Crystal record: SnNiF4 (C2/c)

The starting structure is that of SnF2 (C2/c), with the Sn on one of its sites replaced by Ni.

Method
VASP relaxed the atoms and the lattice in PBE+U, with PBE PAW potentials (F, Ni_pv, Sn_d), a 520 eV cutoff, Gaussian smearing of 0.05 eV, U = 6.2 eV on Ni d and 5×5×2 k-points along the computed cell's own vectors. r2SCAN was run once at that geometry, with no U, from the same starting spins. The spins are collinear and spin–orbit coupling is left out, so no moment has an orbital part. An atom's moment is the part within a sphere round it, so the atoms' moments needn't add up to the cell's. In a test, such moments on V to Ni lay typically 0.2 to 0.4 μB from measured ordered moments. In a test, a search of spin orders like the one below ended with antiparallel spins for three in four known antiferromagnets, and with parallel ones for seven in eight ferromagnets.

Computing times, on virtual CPUs of a shared Intel Xeon server
Method | k-points | Work | Runs | Total CPU time
PBE+U (VASP) | 5×5×2 | 1 cell of 24 atoms, relaxed | 6 | 7.8 h
r2SCAN (VASP) | 5×5×2 | 1 cell of 24 atoms, fixed geometry | 1 | 3 h
A total includes any relaxation, mostly from another method's geometry, and further runs for band edges, spin states, other properties or references, whose cells and meshes can differ.

The atoms moved far, or the cell changed much in shape, as it relaxed. So its bonds may not be those of the starting structure. The PBE+U formation energy is against the pure elements, each relaxed by the same method but with no U on Ni. It includes the fitted corrections of Wang et al. (2021) that the Materials Project uses: −0.462 eV for each F and −2.541 eV for each Ni. In a test on known compounds, such values lay typically 0.05 eV per atom from measured enthalpies, and over 0.18 in one case of ten. It doesn't show whether the crystal is stable against other compounds.

Structure
The crystal is monoclinic (C2/c). Its 24-atom cell in extended XYZ format, in Å:
24
Lattice="4.9273 -2.9935 0.4451 4.9273 2.9935 0.4451 -2.4667 0 12.7226" pbc="T T T"
F 2.011 -2.519 12.068
F 4.143 -2.519 7.906
F 5.377 2.519 1.545
F 3.245 2.519 5.706
F 5.177 0.628 7.052
F 0.978 0.628 12.922
F 2.211 -0.628 6.561
F 6.41 -0.628 0.691
F 5.79 -1.763 5.485
F 2.832 -1.763 1.766
F 1.598 1.763 8.128
F 4.556 1.763 11.846
F 2.55 1.822 2.664
F 6.071 1.822 4.588
F 4.838 -1.822 10.949
F 1.317 -1.822 9.025
Ni 7.146 0.468 7.692
Ni -0.991 0.468 12.282
Ni 0.242 -0.468 5.921
Ni 8.379 -0.468 1.331
Sn 4.578 -0.517 9.063
Sn 1.577 -0.517 10.911
Sn 2.81 0.517 4.55
Sn 5.811 0.517 2.702

Spin moments in μB, in the same order of atoms:
PBE+U: 0.00 0.00 0.00 0.00 0.00 0.00 0.00 0.00 −0.02 0.02 0.02 −0.02 0.02 −0.02 −0.02 0.02 1.84 −1.84 −1.84 1.84 0.00 0.00 0.00 0.00
r2SCAN: 0.00 0.00 0.00 0.00 0.00 0.00 0.00 0.00 −0.04 0.04 0.04 −0.04 0.03 −0.03 −0.03 0.03 1.76 −1.76 −1.76 1.76 −0.01 0.01 0.01 −0.01

Results
Net spin moment of the 24-atom cell: PBE+U gives 0.00 μB, r2SCAN gives 0.00 μB
Formation energy: PBE+U gives −2.400 eV/atom
Volume: PBE+U gives 15.91 Å³ per atom

In PBE+U the state given has antiparallel spins that cancel, and a gap at the computed k-points. Its spins started with sizes of 3 μB on Ni. The crystal was first relaxed from a start with parallel spins, and two other patterns of signs were then tried at that geometry. The lower lay 2 meV per atom of Ni below the first state, so it was relaxed in its turn and is the one given. The first had parallel spins, with a net moment of 8.00 μB for this cell. So small a difference leaves the true order open. The relaxation kept the symmetry of the atoms and their starting spins. Any distortions of under 0.02 Å were then averaged out.